Relaxed structures: LiSi2P3

In LiSi2P3, every P atom was replaced by As or Sb. Each began in the structure of LiSi2P3, and the atoms and the lattice relaxed within its symmetry.

LiSi2P3 (Imm2), relaxed in optB86b-vdW (VASP):
{"group": "Imm2", "cell": {"a": 3.672, "b": 11.27, "c": 5.517}, "sites": [["Li", "2a", 0, 0, 0.999], ["P", "2b", 0, 0.5, 0.7718], ["P", "4d", 0, 0.1747, 0.7375], ["Si", "4d", 0, 0.3357, 0.9877]]}

LiSi2P3 (Imm2), relaxed in r2SCAN+SOC (our DFT code):
{"group": "Imm2", "cell": {"a": 3.667, "b": 11.262, "c": 5.519}, "sites": [["Li", "2a", 0, 0, 0.9988], ["P", "2b", 0, 0.5, 0.7764], ["P", "4d", 0, 0.1766, 0.7349], ["Si", "4d", 0, 0.3356, 0.9881]]}

LiSi2P3 (Imm2), relaxed in r2SCAN-L (VASP):
{"group": "Imm2", "cell": {"a": 3.656, "b": 11.218, "c": 5.499}, "sites": [["Li", "2a", 0, 0, 0.9994], ["P", "2b", 0, 0.5, 0.775], ["P", "4d", 0, 0.1758, 0.7356], ["Si", "4d", 0, 0.3356, 0.9878]]}

LiSi2P3 (Imm2), relaxed in HISS (our DFT code):
{"group": "Imm2", "cell": {"a": 3.649, "b": 11.201, "c": 5.482}, "sites": [["Li", "2a", 0, 0, 0.9989], ["P", "2b", 0, 0.5, 0.7764], ["P", "4d", 0, 0.177, 0.7343], ["Si", "4d", 0, 0.3355, 0.9887]]}

LiSi2As3 (Imm2), relaxed in r2SCAN+SOC (our DFT code):
{"group": "Imm2", "cell": {"a": 3.832, "b": 11.726, "c": 5.745}, "sites": [["As", "2b", 0, 0.5, 0.7696], ["As", "4d", 0, 0.1725, 0.7382], ["Li", "2a", 0, 0, 0.0038], ["Si", "4d", 0, 0.3352, 0.9857]]}

LiSi2As3 (Imm2), relaxed in r2SCAN-L (VASP):
{"group": "Imm2", "cell": {"a": 3.831, "b": 11.743, "c": 5.743}, "sites": [["As", "2b", 0, 0.5, 0.7676], ["As", "4d", 0, 0.1717, 0.7399], ["Li", "2a", 0, 0, 0.0022], ["Si", "4d", 0, 0.3353, 0.9858]]}

LiSi2Sb3 (Imm2), relaxed in PBEsol (our DFT code):
{"group": "Imm2", "cell": {"a": 4.166, "b": 12.726, "c": 6.205}, "sites": [["Li", "2a", 0, 0, 0.005], ["Sb", "2b", 0, 0.5, 0.7617], ["Sb", "4d", 0, 0.1674, 0.7418], ["Si", "4d", 0, 0.3331, 0.9855]]}

LiSi2Sb3 (Imm2), relaxed in optB86b-vdW (VASP):
{"group": "Imm2", "cell": {"a": 4.211, "b": 12.823, "c": 6.245}, "sites": [["Li", "2a", 0, 0, 0.0065], ["Sb", "2b", 0, 0.5, 0.7584], ["Sb", "4d", 0, 0.1664, 0.7429], ["Si", "4d", 0, 0.3333, 0.9852]]}

LiSi2Sb3 (Imm2), relaxed in r2SCAN+SOC (our DFT code):
{"group": "Imm2", "cell": {"a": 4.193, "b": 12.81, "c": 6.243}, "sites": [["Li", "2a", 0, 0, 0.0058], ["Sb", "2b", 0, 0.5, 0.7637], ["Sb", "4d", 0, 0.1689, 0.7406], ["Si", "4d", 0, 0.3336, 0.9852]]}

LiSi2Sb3 (Imm2), relaxed in r2SCAN-L (VASP):
{"group": "Imm2", "cell": {"a": 4.195, "b": 12.781, "c": 6.235}, "sites": [["Li", "2a", 0, 0, 0.0073], ["Sb", "2b", 0, 0.5, 0.7613], ["Sb", "4d", 0, 0.1678, 0.7413], ["Si", "4d", 0, 0.3335, 0.985]]}

LiSi2Sb3 (Imm2), relaxed in HISS (our DFT code):
{"group": "Imm2", "cell": {"a": 4.163, "b": 12.725, "c": 6.181}, "sites": [["Li", "2a", 0, 0, 0.0062], ["Sb", "2b", 0, 0.5, 0.7637], ["Sb", "4d", 0, 0.1697, 0.7401], ["Si", "4d", 0, 0.3338, 0.9856]]}

LiSi2Sb3 (Imm2), relaxed in HSE06 (our DFT code):
{"group": "Imm2", "cell": {"a": 4.182, "b": 12.772, "c": 6.203}, "sites": [["Li", "2a", 0, 0, 0.9928], ["Sb", "2b", 0, 0.5, 0.2381], ["Sb", "4d", 0, 0.1688, 0.259], ["Si", "4d", 0, 0.3338, 0.0149]]}

LiSi2As3 (Imm2), held on the lattice of LiSi2P3, relaxed in r2SCAN (our DFT code):
{"group": "Imm2", "cell": {"a": 3.667, "b": 11.263, "c": 5.519}, "sites": [["As", "2b", 0, 0.5, 0.7557], ["As", "4d", 0, 0.168, 0.7456], ["Li", "2a", 0, 0, 0.001], ["Si", "4d", 0, 0.336, 0.9866]]}

LiSi2As3 (Imm2), held on the lattice of LiSi2P3, relaxed in PBEsol (our DFT code):
{"group": "Imm2", "cell": {"a": 3.652, "b": 11.228, "c": 5.497}, "sites": [["As", "2b", 0, 0.5, 0.752], ["As", "4d", 0, 0.1664, 0.7478], ["Li", "2a", 0, 0, 0.001], ["Si", "4d", 0, 0.3359, 0.9863]]}

LiSi2As3 (Imm2), held on the lattice of LiSi2P3, relaxed in r2SCAN+SOC (our DFT code):
{"group": "Imm2", "cell": {"a": 3.668, "b": 11.262, "c": 5.518}, "sites": [["As", "2b", 0, 0.5, 0.7556], ["As", "4d", 0, 0.168, 0.7456], ["Li", "2a", 0, 0, 0.001], ["Si", "4d", 0, 0.336, 0.9867]]}

LiSi2As3 (Imm2), held on the lattice of LiSi2P3, relaxed in r2SCAN-L (VASP):
{"group": "Imm2", "cell": {"a": 3.656, "b": 11.221, "c": 5.499}, "sites": [["As", "2b", 0, 0.5, 0.7529], ["As", "4d", 0, 0.1666, 0.7467], ["Li", "2a", 0, 0, 0.0029], ["Si", "4d", 0, 0.3359, 0.986]]}

LiSi2As3 (Imm2), held on the lattice of LiSi2P3, relaxed in HSE06 (our DFT code):
{"group": "Imm2", "cell": {"a": 3.662, "b": 11.241, "c": 5.502}, "sites": [["As", "2b", 0, 0.5, 0.7539], ["As", "4d", 0, 0.1675, 0.7462], ["Li", "2a", 0, 0, 0.0013], ["Si", "4d", 0, 0.336, 0.9868]]}
